Relaxed structures: PuPt2Si2

Biaxial strain was applied to PuPt2Si2 in the (001) plane. Positive strain is tensile. Indices refer to the conventional cell of the ordered crystal (P4/nmm). The atoms and the rest of the lattice relaxed, so that the only stress is the imposed one.

PuPt2Si2 (P4/nmm), spin-polarized, not the ground state, relaxed in r2SCAN:
{"group": "P4/nmm", "origin": 2, "cell": {"a": 4.234, "c": 9.786}, "sites": [["Pt", "2a", 0.25, 0.75, 0], ["Pt", "2c", 0.25, 0.25, 0.6209], ["Pu", "2c", 0.25, 0.25, 0.2533], ["Si", "2b", 0.25, 0.75, 0.5], ["Si", "2c", 0.25, 0.25, 0.8664]]}

PuPt2Si2 (P4/nmm), +0.5% biaxial strain in the (001) plane, spin-polarized, not the ground state, relaxed in PBEsol:
{"group": "P4/nmm", "origin": 2, "cell": {"a": 4.2, "c": 9.725}, "sites": [["Pt", "2a", 0.25, 0.75, 0], ["Pt", "2c", 0.25, 0.25, 0.6225], ["Pu", "2c", 0.25, 0.25, 0.2563], ["Si", "2b", 0.25, 0.75, 0.5], ["Si", "2c", 0.25, 0.25, 0.8668]]}

PuPt2Si2 (P4/nmm), +0.5% biaxial strain in the (001) plane, spin-polarized, not the ground state, relaxed in r2SCAN:
{"group": "P4/nmm", "origin": 2, "cell": {"a": 4.255, "c": 9.733}, "sites": [["Pt", "2a", 0.25, 0.75, 0], ["Pt", "2c", 0.25, 0.25, 0.6204], ["Pu", "2c", 0.25, 0.25, 0.2534], ["Si", "2b", 0.25, 0.75, 0.5], ["Si", "2c", 0.25, 0.25, 0.8672]]}

PuPt2Si2 (P4/nmm), +1% biaxial strain in the (001) plane, spin-polarized, not the ground state, relaxed in PBEsol:
{"group": "P4/nmm", "origin": 2, "cell": {"a": 4.221, "c": 9.669}, "sites": [["Pt", "2a", 0.25, 0.75, 0], ["Pt", "2c", 0.25, 0.25, 0.6219], ["Pu", "2c", 0.25, 0.25, 0.2565], ["Si", "2b", 0.25, 0.75, 0.5], ["Si", "2c", 0.25, 0.25, 0.8676]]}

PuPt2Si2 (P4/nmm), +1% biaxial strain in the (001) plane, spin-polarized, not the ground state, relaxed in r2SCAN:
{"group": "P4/nmm", "origin": 2, "cell": {"a": 4.276, "c": 9.682}, "sites": [["Pt", "2a", 0.25, 0.75, 0], ["Pt", "2c", 0.25, 0.25, 0.6198], ["Pu", "2c", 0.25, 0.25, 0.2536], ["Si", "2b", 0.25, 0.75, 0.5], ["Si", "2c", 0.25, 0.25, 0.8679]]}

PuPt2Si2 (P4/nmm), +1.5% biaxial strain in the (001) plane, spin-polarized, not the ground state, relaxed in PBEsol:
{"group": "P4/nmm", "origin": 2, "cell": {"a": 4.242, "c": 9.614}, "sites": [["Pt", "2a", 0.25, 0.75, 0], ["Pt", "2c", 0.25, 0.25, 0.6214], ["Pu", "2c", 0.25, 0.25, 0.2566], ["Si", "2b", 0.25, 0.75, 0.5], ["Si", "2c", 0.25, 0.25, 0.8683]]}

PuPt2Si2 (P4/nmm), +1.5% biaxial strain in the (001) plane, spin-polarized, not the ground state, relaxed in r2SCAN:
{"group": "P4/nmm", "origin": 2, "cell": {"a": 4.297, "c": 9.633}, "sites": [["Pt", "2a", 0.25, 0.75, 0], ["Pt", "2c", 0.25, 0.25, 0.6193], ["Pu", "2c", 0.25, 0.25, 0.2537], ["Si", "2b", 0.25, 0.75, 0.5], ["Si", "2c", 0.25, 0.25, 0.8687]]}

PuPt2Si2 (P4/nmm), +1.5% biaxial strain in the (001) plane, other dimensions held, spin-polarized, not the ground state, relaxed in PBEsol:
{"group": "P4/nmm", "origin": 2, "cell": {"a": 4.242, "c": 9.782}, "sites": [["Pt", "2a", 0.25, 0.75, 0], ["Pt", "2c", 0.25, 0.25, 0.622], ["Pu", "2c", 0.25, 0.25, 0.2563], ["Si", "2b", 0.25, 0.75, 0.5], ["Si", "2c", 0.25, 0.25, 0.8677]]}

PuPt2Si2 (P4/nmm), +1.5% biaxial strain in the (001) plane, other dimensions held, spin-polarized, not the ground state, relaxed in r2SCAN:
{"group": "P4/nmm", "origin": 2, "cell": {"a": 4.297, "c": 9.786}, "sites": [["Pt", "2a", 0.25, 0.75, 0], ["Pt", "2c", 0.25, 0.25, 0.6198], ["Pu", "2c", 0.25, 0.25, 0.2533], ["Si", "2b", 0.25, 0.75, 0.5], ["Si", "2c", 0.25, 0.25, 0.8681]]}
